Relaxed structures: Ca2VN3

Biaxial strain was applied to Ca2VN3 in the (001) plane. Positive strain is tensile. The atoms and the rest of the lattice relaxed, so that the only stress is the imposed one.

Ca2VN3 (C2/c), relaxed in PBEsol:
{"group": "C2/c", "cell": {"a": 5.542, "b": 10.321, "c": 11.5, "beta": 92.23}, "sites": [["Ca", "8f", 0.2273, 0.3874, 0.4228], ["Ca", "8f", 0.2402, 0.2967, 0.8524], ["N", "4e", 0, 0.0915, 0.75], ["N", "4e", 0, 0.4945, 0.25], ["N", "8f", 0.1741, 0.1633, 0.3717], ["N", "8f", 0.2143, 0.4074, 0.0373], ["V", "8f", 0.2323, 0.0005, 0.8376]]}

Ca2VN3 (C2/c), +0.75% biaxial strain in the (001) plane, relaxed in PBEsol:
{"group": "C2/c", "cell": {"a": 5.584, "b": 10.398, "c": 11.447, "beta": 92.02}, "sites": [["Ca", "8f", 0.2252, 0.387, 0.9224], ["Ca", "8f", 0.2426, 0.2969, 0.3524], ["N", "4e", 0, 0.0898, 0.25], ["N", "4e", 0, 0.4933, 0.75], ["N", "8f", 0.1755, 0.1626, 0.8714], ["N", "8f", 0.2139, 0.4076, 0.5369], ["V", "8f", 0.2326, 0.0006, 0.3377]]}

Ca2VN3 (C2/c), +1.5% biaxial strain in the (001) plane, relaxed in PBEsol:
{"group": "C2/c", "cell": {"a": 5.625, "b": 10.476, "c": 11.396, "beta": 91.81}, "sites": [["Ca", "8f", 0.2234, 0.3865, 0.9221], ["Ca", "8f", 0.2452, 0.2972, 0.3523], ["N", "4e", 0, 0.0881, 0.25], ["N", "4e", 0, 0.4917, 0.75], ["N", "8f", 0.177, 0.1618, 0.8711], ["N", "8f", 0.2135, 0.4078, 0.5366], ["V", "8f", 0.233, 0.0009, 0.3378]]}

Ca2VN3 (C2/c), +2.25% biaxial strain in the (001) plane, relaxed in PBEsol:
{"group": "C2/c", "cell": {"a": 5.667, "b": 10.553, "c": 11.349, "beta": 91.57}, "sites": [["Ca", "8f", 0.2216, 0.3861, 0.4218], ["Ca", "8f", 0.2479, 0.2975, 0.8524], ["N", "4e", 0, 0.086, 0.75], ["N", "4e", 0, 0.4902, 0.25], ["N", "8f", 0.1788, 0.1612, 0.3707], ["N", "8f", 0.2135, 0.4081, 0.0362], ["V", "8f", 0.2335, 0.001, 0.8378]]}

Ca2VN3 (C2/c), +2.25% biaxial strain in the (001) plane, other dimensions held, relaxed in PBEsol:
{"group": "C2/c", "cell": {"a": 5.667, "b": 10.553, "c": 11.5, "beta": 92.28}, "sites": [["Ca", "8f", 0.2244, 0.3868, 0.4222], ["Ca", "8f", 0.2483, 0.2981, 0.8534], ["N", "4e", 0, 0.0849, 0.75], ["N", "4e", 0, 0.4928, 0.25], ["N", "8f", 0.1781, 0.1611, 0.3714], ["N", "8f", 0.2127, 0.4078, 0.0378], ["V", "8f", 0.2349, 0.0004, 0.8375]]}
